Relaxed structures: Al8Ge

In Al8Ge, one Al atom in 24 (next to 11 Al and 1 Ge) was replaced by Zn or Ga. All runs used one cell of 27 atoms, in which the atoms and the lattice relaxed.

Zn substituting for Al (next to 11 Al and 1 Ge) in Al8Ge (I4/mmm), 1 in 24, relaxed in r2SCAN (VASP):
{"group": "Imm2", "cell": {"a": 8.644, "b": 11.903, "c": 8.431}, "sites": [["Al", "2a", 0, 0, 0.6654], ["Al", "4c", 0.163, 0.5, 0.4994], ["Al", "4c", 0.1693, 0.5, 0.1683], ["Al", "4c", 0.1694, 0.5, 0.8321], ["Al", "4d", 0, 0.3331, 0.6647], ["Al", "4d", 0, 0.3332, 0.3347], ["Al", "8e", 0.1632, 0.1664, 0.4996], ["Al", "8e", 0.1691, 0.1654, 0.1681], ["Al", "8e", 0.1703, 0.1668, 0.8313], ["Ge", "2a", 0, 0, 0.9983], ["Ge", "4d", 0, 0.3324, 0.0011], ["Zn", "2a", 0, 0, 0.3398]]}

Zn substituting for Al (next to 11 Al and 1 Ge) in Al8Ge (I4/mmm), 1 in 24, relaxed in PBEsol (VASP):
{"group": "Imm2", "cell": {"a": 8.693, "b": 11.989, "c": 8.463}, "sites": [["Al", "2a", 0, 0, 0.6653], ["Al", "4c", 0.1635, 0.5, 0.4996], ["Al", "4c", 0.1688, 0.5, 0.1679], ["Al", "4c", 0.1692, 0.5, 0.8325], ["Al", "4d", 0, 0.333, 0.6649], ["Al", "4d", 0, 0.3331, 0.3345], ["Al", "8e", 0.1635, 0.1661, 0.4994], ["Al", "8e", 0.1682, 0.1651, 0.1679], ["Al", "8e", 0.1696, 0.1669, 0.8316], ["Ge", "2a", 0, 0, 0.9992], ["Ge", "4d", 0, 0.3324, 0.0008], ["Zn", "2a", 0, 0, 0.3393]]}

Ga substituting for Al (next to 11 Al and 1 Ge) in Al8Ge (I4/mmm), 1 in 24, relaxed in r2SCAN (VASP):
{"group": "Imm2", "cell": {"a": 8.421, "b": 11.845, "c": 8.733}, "sites": [["Al", "2a", 0, 0, 0.3346], ["Al", "4c", 0.1659, 0.5, 0.5008], ["Al", "4c", 0.1673, 0.5, 0.1698], ["Al", "4c", 0.1678, 0.5, 0.8294], ["Al", "4d", 0, 0.3325, 0.6626], ["Al", "4d", 0, 0.3339, 0.3375], ["Al", "8e", 0.1664, 0.1674, 0.4982], ["Al", "8e", 0.1671, 0.1653, 0.8305], ["Al", "8e", 0.1689, 0.1681, 0.1711], ["Ga", "2a", 0, 0, 0.6573], ["Ge", "2a", 0, 0, 0.0092], ["Ge", "4d", 0, 0.3333, 0.9998]]}

Ga substituting for Al (next to 11 Al and 1 Ge) in Al8Ge (I4/mmm), 1 in 24, relaxed in PBEsol (VASP):
{"group": "Imm2", "cell": {"a": 8.439, "b": 11.954, "c": 8.796}, "sites": [["Al", "2a", 0, 0, 0.3345], ["Al", "4c", 0.1661, 0.5, 0.5007], ["Al", "4c", 0.1672, 0.5, 0.1692], ["Al", "4c", 0.1674, 0.5, 0.8299], ["Al", "4d", 0, 0.3325, 0.663], ["Al", "4d", 0, 0.3339, 0.337], ["Al", "8e", 0.1665, 0.1672, 0.4984], ["Al", "8e", 0.1667, 0.1653, 0.8309], ["Al", "8e", 0.1685, 0.168, 0.1705], ["Ga", "2a", 0, 0, 0.659], ["Ge", "2a", 0, 0, 0.0079], ["Ge", "4d", 0, 0.3334, 0.9997]]}
